ErZrC4 (Pmmm)

ErZrC4 was modelled from ErHfC4 (Pmmm; itself made from ErB2 by substitution) by replacing Hf by Zr.

We optimised the atoms and lattice with plane-wave PBEsol in VASP, keeping the symmetry. We then ran r2SCAN (VASP) on the result. For comparison we relaxed it with the machine-learned potential PET-OMat-S.

Computing times, on virtual CPUs of a shared server
Method | k-points | One run
PBEsol (VASP) | 15×11×7 | 3.2 min on 16 CPUs
r2SCAN (VASP) | 15×11×7 | 31 min on 6 CPUs
PET-OMat-S | n/a | under 1 s on 1 CPU
One run is the wall time to compute the 6-atom cell from scratch, at fixed geometry with those k-points, plus any analysis of its bands, orbitals and charges, which differs between methods.

The density of states is a broadened average over interpolated bands, and can be 20% or more from the value at the Fermi level itself. The formation energy's elemental references include diamond-cubic C. PBEsol: Without U the 4f levels lie too near the Fermi level. r2SCAN: Without U the 4f levels lie too near the Fermi level. The spins were started parallel, and another order may lie lower.

The crystal is orthorhombic (Pmmm). Its primitive cell in POSCAR format:
ErZrC4
1.0
0 -2.7053 0
0 0 3.6822
-6.1482 0 0
C Er Zr
4 1 1
Direct
0 0.5 0.6261
0.5 0.5 0.7513
0.5 0.5 0.2487
0 0.5 0.3739
0 0 0
0.5 0 0.5

Formation energy (eV/atom): PBEsol gives 0.103, PET-OMat-S gives 0.241
Spin moment per atom (μB): PBEsol gives 0.40, r2SCAN gives 0.46
Volume per atom (Å³): PBEsol gives 10.21, PET-OMat-S gives 10.43
Bulk modulus (GPa): PET-OMat-S gives 158
Density of states at E_F (states/eV per atom): PBEsol gives 0.88, r2SCAN gives 0.45

It has no band gap in PBEsol, and the states at the Fermi level are mainly Er f.

At 0 K, PET-OMat-S finds it unstable, with imaginary vibration at the zone centre (down to 229i cm⁻¹). In PBEsol it is unstable against its elements.